Relaxed structures: NiPtO3

Films of NiPtO3 with (11-20) faces were cut to different thicknesses. Each has the bulk's composition, and bare surfaces. The in-plane lattice was held at the bulk's, and all atoms relaxed.

The (11-20) surface of NiPtO3 (R-3), 5.1 Å film, spin-polarized, not the ground state, relaxed in r2SCAN:
20
Lattice="7.499 -0.0068 0 -0.4152 5.4332 0 0 0 17.5666" pbc="T T F"
O 1.366 2.531 6.251
O 6.901 0.363 6.569
Pt 1.247 0.813 7.03
O 4.038 4.435 7.108
Pt 6.02 4.107 7.358
O 3.055 1.42 7.611
Ni 4.745 0.736 7.716
Ni 2.363 3.281 7.655
O 0.561 4.436 7.955
O 5.686 2.364 8.101
O 5.355 0.342 9.466
O 2.566 3.711 9.611
Ni 6.296 1.971 9.851
Ni 0.764 4.865 9.911
O 0.487 1.293 9.956
Pt 4.605 4.033 10.209
Pt 2.295 1.9 10.536
O 6.588 3.705 10.459
O 4.14 2.343 10.998
O 2.176 0.183 11.316

The (11-20) surface of NiPtO3 (R-3), 5.1 Å film, spin-polarized, not the ground state, relaxed in PBEsol (doubtful):
20
Lattice="7.4576 0.0005 0 -0.4077 5.4001 0 0 0 17.5666" pbc="T T F"
O 1.151 2.562 6.346
O 6.935 0.223 6.46
Pt 1.21 0.797 7.043
O 3.975 4.536 7.163
O 3.018 1.551 7.437
Pt 5.87 4.159 7.491
Ni 2.067 3.204 7.703
Ni 4.629 0.817 7.785
O 5.744 2.299 8.023
O 0.611 4.428 8.032
O 5.239 0.402 9.544
O 2.507 3.672 9.535
Ni 6.354 1.884 9.781
Ni 1.05 4.896 9.864
O 0.507 1.15 10.13
Pt 4.705 3.942 10.076
O 6.6 3.565 10.404
Pt 2.315 1.903 10.524
O 4.047 2.478 11.107
O 2.373 0.139 11.22

The (11-20) surface of NiPtO3 (R-3), 7.7 Å film, spin-polarized, not the ground state, relaxed in r2SCAN:
30
Lattice="7.499 -0.0068 0 -0.4152 5.4332 0 0 0 20.1301" pbc="T T F"
O 7.262 0.253 6.319
O 1.994 2.324 6.434
O 4.218 4.613 6.904
Pt 1.454 0.675 7.172
Pt 6.122 4.176 7.246
Ni 2.512 3.782 7.363
Ni 4.794 0.865 7.859
O 0.578 4.268 7.915
O 2.971 0.752 8.418
O 5.425 2.685 8.424
O 5.764 0.102 9.331
O 2.759 3.497 9.314
O 0.532 1.936 9.412
Ni 0.792 3.782 9.875
Pt 4.709 3.769 10.037
Pt 2.375 1.657 10.093
Ni 6.292 1.645 10.255
O 6.552 3.49 10.718
O 4.324 1.93 10.817
O 1.319 5.325 10.799
O 1.659 2.742 11.706
O 4.113 4.674 11.712
O 6.506 1.159 12.215
Ni 2.29 4.561 12.271
Ni 4.572 1.645 12.768
Pt 0.962 1.25 12.884
Pt 5.63 4.751 12.958
O 2.866 0.814 13.226
O 5.09 3.103 13.696
O -0.178 5.174 13.812

The (11-20) surface of NiPtO3 (R-3), 7.7 Å film, spin-polarized, not the ground state, relaxed in PBEsol:
30
Lattice="7.4576 0.0005 0 -0.4077 5.4001 0 0 0 20.1301" pbc="T T F"
O 7.255 0.241 6.313
O 2.036 2.278 6.445
O 4.202 4.616 6.964
Pt 1.48 0.634 7.162
Ni 2.501 3.735 7.35
Pt 6.092 4.137 7.256
Ni 4.779 0.847 7.909
O 0.576 4.202 7.901
O 2.973 0.728 8.427
O 5.39 2.655 8.425
O 2.75 3.484 9.305
O 5.765 0.124 9.354
O 0.511 1.935 9.411
Ni 0.788 3.754 9.862
Pt 4.685 3.754 10.04
Pt 2.365 1.646 10.09
Ni 6.262 1.646 10.268
O 6.539 3.465 10.719
O 4.3 1.916 10.826
O 1.285 5.277 10.776
O 1.66 2.746 11.706
O 4.077 4.672 11.703
O 6.474 1.199 12.229
Ni 2.271 4.553 12.221
Ni 4.549 1.665 12.78
Pt 0.958 1.263 12.875
Pt 5.57 4.767 12.968
O 2.848 0.784 13.166
O 5.014 3.122 13.685
O -0.205 5.16 13.817

The (11-20) surface of NiPtO3 (R-3), 10.3 Å film, spin-polarized, not the ground state, relaxed in PBEsol (doubtful):
40
Lattice="7.4576 0.0005 0 -0.4077 5.4001 0 0 0 22.6937" pbc="T T F"
O 1.847 2.499 6.549
O 6.884 0.589 6.684
O 4.141 4.632 6.929
Pt 1.29 0.865 7.29
Ni 2.369 3.963 7.439
Pt 6.026 4.199 7.352
Ni 4.833 0.922 7.757
O 0.495 4.405 8.036
O 2.995 0.782 8.341
O 5.419 2.635 8.468
O 5.759 0.067 9.253
O 2.747 3.533 9.31
O 0.544 2.011 9.432
Pt 4.638 3.735 10.038
Ni 0.774 3.836 10.039
Pt 2.419 1.686 10.053
Ni 6.266 1.597 10.166
O 4.337 1.849 10.762
O 6.469 3.52 10.874
O 1.437 5.399 11.008
O 1.68 2.701 11.685
O 4.106 4.581 11.819
O 6.645 0.852 11.931
Ni 4.717 1.104 12.527
Pt 1.106 1.014 12.641
Ni 2.343 4.265 12.654
Pt 5.937 4.365 12.655
O 2.981 0.689 13.261
O 5.223 2.634 13.441
O 0.37 4.567 13.384
O 5.564 0.065 14.225
O 0.53 1.919 14.353
O 2.622 3.695 14.657
Ni 6.15 1.779 14.936
Pt 4.549 3.902 15.342
Ni 0.749 4.137 15.255
Pt 2.235 1.835 15.404
O 6.434 3.469 15.765
O 4.098 2.111 16.009
O 1.678 0.201 16.145
